Monoclinic Bi8Se5STe6 from first principles

This crystal was built from Bi4Se3Te3 (R3m) by replacing 16.7% of the Se by S in an ordered pattern.

VASP relaxed the cell in rev-vdW-DF2, with PBE PAW potentials (S, Se, Te, Bi_d), a 450 eV cutoff, Gaussian smearing of 0.02 eV. That geometry also served for the hybrid HSE06+D3(BJ) (VASP).

Computing times, on virtual CPUs of a shared Intel Xeon server
Method | k-points | One run
rev-vdW-DF2 (VASP) | 5×3×1 | 3.5 min on 8 CPUs
HSE06+D3(BJ) (VASP) | 3×2×1 | 5.3 min on 16 CPUs
One run is the wall time to compute the 20-atom cell from scratch, at fixed geometry with those k-points, plus any analysis of its bands, orbitals and charges, which differs between methods.

Spin-orbit coupling is left out of the properties listed below, though the crystal holds Bi and Te. The formation energy's elemental references include the S8 molecule.

The crystal is monoclinic (Pm). Its primitive cell in POSCAR format:
Bi8Se5STe6
1.0
4.2785 0 0
0 -7.4114 -0.0018
0 -2.4751 -19.8771
S Se Te Bi
1 5 6 8
Direct
0.5 0.1967 0.9101
0 0.6969 0.9103
0 0.5905 0.2281
0.5 0.0901 0.2282
0.5 0.7003 0.3989
0 0.2002 0.3989
0.5 0.3055 0.5844
0 0.8046 0.5846
0.5 0.8054 0.0902
0 0.3014 0.0939
0.5 0.5878 0.7315
0 0.092 0.7277
0 0.0056 0.0006
0.5 0.4957 0.0032
0.5 0.3974 0.3047
0 0.8972 0.3048
0 0.5026 0.4936
0.5 0.0025 0.4939
0 0.3873 0.8217
0.5 0.8973 0.819

Property | Method and value
Band gap (eV) | rev-vdW-DF2 gives 0.16, HSE06+D3(BJ) gives 0.54
Formation energy (eV/atom) | rev-vdW-DF2 gives −0.326
Volume per atom (Å³) | rev-vdW-DF2 gives 31.51

The rev-vdW-DF2 gap is so narrow that the bands may be crossed or inverted.

At 0 K, the machine-learned potential PET-MAD-S 1.6+D3(BJ) finds no imaginary vibration in a supercell of 40 atoms.